Relaxed structures: LiNbO3

Films of LiNbO3 with (0001) faces were cut to different thicknesses. Each has the bulk's composition, and bare surfaces. The in-plane lattice was held at the bulk's, and all atoms relaxed.

The (0001) surface of LiNbO3 (R-3), 9.5 Å film, relaxed in PBEsol:
20
Lattice="5.1951 0 0 -2.5976 4.4991 0 0 0 21.7862" pbc="T T F"
Li 0 2.999 7.047
O 3.49 0.149 7.449
O 0.981 1.402 7.449
O 3.321 2.948 7.449
Nb 0 0 8.228
Nb 2.598 1.5 8.805
O 1.583 0.13 9.626
O 4.291 1.306 9.626
O 1.919 3.063 9.626
Li 0 2.999 10.569
Li 0 0 11.217
O 0.905 1.693 12.16
O -1.583 2.869 12.16
O 0.679 4.436 12.16
Nb 2.598 1.5 12.982
Nb 0 2.999 13.559
O 1.874 0.051 14.337
O 4.214 1.597 14.337
O 1.705 2.851 14.337
Li 0 0 14.739
